Relaxed structures: KAuSe

In KAuSe, every Au atom was replaced by Cu, Ag or In. Each began in the structure of KAuSe, and the atoms and the lattice relaxed within its symmetry.

KAuSe (Cmcm), relaxed in optB86b-vdW (VASP):
{"group": "Cmcm", "cell": {"a": 6.422, "b": 8.145, "c": 6.677}, "sites": [["Au", "4a", 0, 0, 0], ["K", "4c", 0, 0.364, 0.75], ["Se", "4c", 0, 0.2212, 0.25]]}

KAuSe (Cmcm), relaxed in OFR2 (VASP):
{"group": "Cmcm", "cell": {"a": 6.4, "b": 8.08, "c": 6.662}, "sites": [["Au", "4a", 0, 0, 0], ["K", "4c", 0, 0.3631, 0.75], ["Se", "4c", 0, 0.2193, 0.25]]}

KAuSe (Cmcm), relaxed in r2SCAN+SOC (our DFT code):
{"group": "Cmcm", "cell": {"a": 6.514, "b": 8.131, "c": 6.795}, "sites": [["Au", "4a", 0, 0, 0], ["K", "4c", 0, 0.3629, 0.75], ["Se", "4c", 0, 0.2137, 0.25]]}

KAuSe (Cmcm), relaxed in HSE12s (our DFT code):
{"group": "Cmcm", "cell": {"a": 6.571, "b": 8.112, "c": 7.058}, "sites": [["Au", "4a", 0, 0, 0], ["K", "4c", 0, 0.3648, 0.75], ["Se", "4c", 0, 0.2061, 0.25]]}

KCuSe (Cmcm), relaxed in r2SCAN (our DFT code):
{"group": "Cmcm", "cell": {"a": 6.614, "b": 8.142, "c": 6.162}, "sites": [["Cu", "4a", 0, 0, 0], ["K", "4c", 0, 0.365, 0.75], ["Se", "4c", 0, 0.2031, 0.25]]}

KCuSe (Cmcm), relaxed in PBEsol (our DFT code):
{"group": "Cmcm", "cell": {"a": 6.533, "b": 8.141, "c": 6.07}, "sites": [["Cu", "4a", 0, 0, 0], ["K", "4c", 0, 0.3639, 0.75], ["Se", "4c", 0, 0.204, 0.25]]}

KCuSe (Cmcm), relaxed in OFR2 (VASP):
{"group": "Cmcm", "cell": {"a": 6.504, "b": 8.06, "c": 6.082}, "sites": [["Cu", "4a", 0, 0, 0], ["K", "4c", 0, 0.366, 0.75], ["Se", "4c", 0, 0.2066, 0.25]]}

KCuSe (Cmcm), relaxed in r2SCAN+SOC (our DFT code):
{"group": "Cmcm", "cell": {"a": 6.614, "b": 8.143, "c": 6.161}, "sites": [["Cu", "4a", 0, 0, 0], ["K", "4c", 0, 0.365, 0.75], ["Se", "4c", 0, 0.2031, 0.25]]}

KCuSe (Cmcm), relaxed in HSE06 (our DFT code):
{"group": "Cmcm", "cell": {"a": 6.664, "b": 8.173, "c": 6.323}, "sites": [["Cu", "4a", 0, 0, 0], ["K", "4c", 0, 0.3631, 0.75], ["Se", "4c", 0, 0.2005, 0.25]]}

KCuSe (Cmcm), relaxed in HSE12s (our DFT code):
{"group": "Cmcm", "cell": {"a": 6.654, "b": 8.1, "c": 6.361}, "sites": [["Cu", "4a", 0, 0, 0], ["K", "4c", 0, 0.3641, 0.75], ["Se", "4c", 0, 0.2019, 0.25]]}

KAgSe (Cmcm), relaxed in r2SCAN (our DFT code):
{"group": "Cmcm", "cell": {"a": 6.561, "b": 8.341, "c": 6.428}, "sites": [["Ag", "4a", 0, 0, 0], ["K", "4c", 0, 0.3638, 0.75], ["Se", "4c", 0, 0.2274, 0.25]]}

KAgSe (Cmcm), relaxed in PBEsol (our DFT code):
{"group": "Cmcm", "cell": {"a": 6.493, "b": 8.324, "c": 6.33}, "sites": [["Ag", "4a", 0, 0, 0], ["K", "4c", 0, 0.3639, 0.75], ["Se", "4c", 0, 0.226, 0.25]]}

KAgSe (Cmcm), relaxed in OFR2 (VASP):
{"group": "Cmcm", "cell": {"a": 6.454, "b": 8.268, "c": 6.333}, "sites": [["Ag", "4a", 0, 0, 0], ["K", "4c", 0, 0.3644, 0.75], ["Se", "4c", 0, 0.2294, 0.25]]}

KAgSe (Cmcm), relaxed in r2SCAN+SOC (our DFT code):
{"group": "Cmcm", "cell": {"a": 6.561, "b": 8.343, "c": 6.425}, "sites": [["Ag", "4a", 0, 0, 0], ["K", "4c", 0, 0.3638, 0.75], ["Se", "4c", 0, 0.2273, 0.25]]}

KAgSe (Cmcm), relaxed in HSE06 (our DFT code):
{"group": "Cmcm", "cell": {"a": 6.634, "b": 8.396, "c": 6.575}, "sites": [["Ag", "4a", 0, 0, 0], ["K", "4c", 0, 0.3636, 0.75], ["Se", "4c", 0, 0.2221, 0.25]]}

KAgSe (Cmcm), relaxed in HSE12s (our DFT code):
{"group": "Cmcm", "cell": {"a": 6.622, "b": 8.361, "c": 6.587}, "sites": [["Ag", "4a", 0, 0, 0], ["K", "4c", 0, 0.364, 0.75], ["Se", "4c", 0, 0.2232, 0.25]]}

KInSe (started in Cmcm), unstable to distortion according to a learned potential, relaxed in PBEsol (our DFT code):
{"group": "P6_3/mmc", "cell": {"a": 5.436, "c": 6.526}, "sites": [["In", "2a", 0, 0, 0], ["K", "2c", "1/3", "2/3", 0.25], ["Se", "2d", "1/3", "2/3", 0.75]]}

KInSe (started in Cmcm), unstable to distortion according to a learned potential, relaxed in optB86b-vdW (VASP):
{"group": "P6_3/mmc", "cell": {"a": 5.49, "c": 6.615}, "sites": [["In", "2a", 0, 0, 0], ["K", "2c", "1/3", "2/3", 0.25], ["Se", "2d", "1/3", "2/3", 0.75]]}

KInSe (Cmcm), unstable to distortion according to a learned potential, relaxed in OFR2 (VASP):
{"group": "Cmcm", "cell": {"a": 5.449, "b": 9.459, "c": 6.508}, "sites": [["In", "4a", 0, 0, 0], ["K", "4c", 0, 0.3331, 0.25], ["Se", "4c", 0, 0.3339, 0.75]]}

KInSe (Cmcm), held on the lattice of KAuSe, relaxed in r2SCAN (our DFT code):
{"group": "Cmcm", "cell": {"a": 6.511, "b": 8.129, "c": 6.805}, "sites": [["In", "4a", 0, 0, 0], ["K", "4c", 0, 0.3409, 0.75], ["Se", "4c", 0, 0.3, 0.25]]}

KInSe (Cmcm), held on the lattice of KAuSe, relaxed in PBEsol (our DFT code):
{"group": "Cmcm", "cell": {"a": 6.443, "b": 8.139, "c": 6.675}, "sites": [["In", "4a", 0, 0, 0], ["K", "4c", 0, 0.3422, 0.75], ["Se", "4c", 0, 0.3001, 0.25]]}

KInSe (Cmcm), held on the lattice of KAuSe, relaxed in OFR2 (VASP):
{"group": "Cmcm", "cell": {"a": 6.399, "b": 8.079, "c": 6.664}, "sites": [["In", "4a", 0, 0, 0], ["K", "4c", 0, 0.341, 0.75], ["Se", "4c", 0, 0.3008, 0.25]]}

KInSe (Cmcm), held on the lattice of KAuSe, relaxed in r2SCAN+SOC (our DFT code):
{"group": "Cmcm", "cell": {"a": 6.514, "b": 8.13, "c": 6.796}, "sites": [["In", "4a", 0, 0, 0], ["K", "4c", 0, 0.3411, 0.75], ["Se", "4c", 0, 0.2997, 0.25]]}

KInSe (Cmcm), held on the lattice of KAuSe, relaxed in HSE06 (our DFT code):
{"group": "Cmcm", "cell": {"a": 6.577, "b": 8.129, "c": 7.085}, "sites": [["In", "4a", 0, 0, 0], ["K", "4c", 0, 0.3423, 0.75], ["Se", "4c", 0, 0.2968, 0.25]]}

KInSe (Cmcm), held on the lattice of KAuSe, relaxed in HSE12s (our DFT code):
{"group": "Cmcm", "cell": {"a": 6.571, "b": 8.108, "c": 7.064}, "sites": [["In", "4a", 0, 0, 0], ["K", "4c", 0, 0.3424, 0.75], ["Se", "4c", 0, 0.2966, 0.25]]}
